Relaxed structures: Nb3V2N5

Hydrostatic pressure was applied to Nb3V2N5. The atoms and the lattice relaxed at each pressure.

Nb3V2N5 (R-3m), unstable to distortion according to a learned potential, relaxed in PBEsol (VASP):
{"group": "R-3m", "cell": {"a": 3.019, "c": 36.867}, "sites": [["N", "3a", 0, 0, 0], ["N", "6c", 0, 0, 0.2018], ["N", "6c", 0, 0, 0.4039], ["Nb", "3b", 0, 0, 0.5], ["Nb", "6c", 0, 0, 0.2981], ["V", "6c", 0, 0, 0.1011]]}

Nb3V2N5 (R-3m), at 2 GPa, relaxed in PBEsol (VASP):
{"group": "R-3m", "cell": {"a": 3.013, "c": 36.79}, "sites": [["N", "3a", 0, 0, 0], ["N", "6c", 0, 0, 0.2018], ["N", "6c", 0, 0, 0.4039], ["Nb", "3b", 0, 0, 0.5], ["Nb", "6c", 0, 0, 0.2981], ["V", "6c", 0, 0, 0.1011]]}

Nb3V2N5 (R-3m), at 4 GPa, relaxed in PBEsol (VASP):
{"group": "R-3m", "cell": {"a": 3.007, "c": 36.725}, "sites": [["N", "3a", 0, 0, 0], ["N", "6c", 0, 0, 0.2019], ["N", "6c", 0, 0, 0.404], ["Nb", "3b", 0, 0, 0.5], ["Nb", "6c", 0, 0, 0.2981], ["V", "6c", 0, 0, 0.1011]]}

Nb3V2N5 (R-3m), at 6 GPa, relaxed in PBEsol (VASP):
{"group": "R-3m", "cell": {"a": 3.002, "c": 36.66}, "sites": [["N", "3a", 0, 0, 0], ["N", "6c", 0, 0, 0.2019], ["N", "6c", 0, 0, 0.404], ["Nb", "3b", 0, 0, 0.5], ["Nb", "6c", 0, 0, 0.2981], ["V", "6c", 0, 0, 0.1011]]}
